Crystal record: NbTaSi3C5 (P3m1)

This crystal was modelled from NbWSi3C5 (P3m1; itself made from SiC by substitution) by replacing W by Ta.

Method
Structure relaxed by PBEsol in the program VASP. Relaxed separately: the machine-learned potential SevenNet-l3i5.

Computing times, on virtual CPUs of a shared Intel Xeon server
Method | k-points | One run
PBEsol (VASP) | 12×12×3 | 2.9 min on 1 CPU
r2SCAN (VASP) | 12×12×3 | 2.8 min on 4 CPUs
SevenNet-l3i5 | n/a | 1.1 s on 1 CPU
One run is the wall time to compute the 10-atom cell from scratch, at fixed geometry with those k-points, plus any analysis of its bands, orbitals and charges, which differs between methods.

The formation energy's elemental references include diamond-cubic C. The density of states is a broadened average over interpolated bands, and can be 20% or more from the value at the Fermi level itself.

Structure
The crystal is trigonal (P3m1). Its primitive cell in extended XYZ format, in Å:
10
Lattice="1.5838 -2.7433 0 -3.1677 0 0 0 0 -13.5262" pbc="T T T"
C 0 0 -0.584
C 0 -1.829 -9.133
C -1.584 -0.914 -11.617
C 0 0 -6.135
C -1.584 -0.914 -3.078
Si 0 0 -2.505
Si -1.584 -0.914 -13.523
Si 0 -1.829 -11.02
Nb -1.584 -0.914 -5.23
Ta 0 0 -8.186

Properties
Method | Formation energy (eV/atom) | Volume per atom (Å³) | Bulk modulus (GPa) | Density of states at E_F (states/eV per atom)
PBEsol | −0.028 | 11.75 | n/a | 0.38
SevenNet-l3i5 | −0.078 | 11.96 | 193 | n/a

It has no band gap in PBEsol, and the states at the Fermi level are mainly Nb d and Ta d.

Stability
At 0 K, SevenNet-l3i5 finds no imaginary vibration in a supercell of 40 atoms.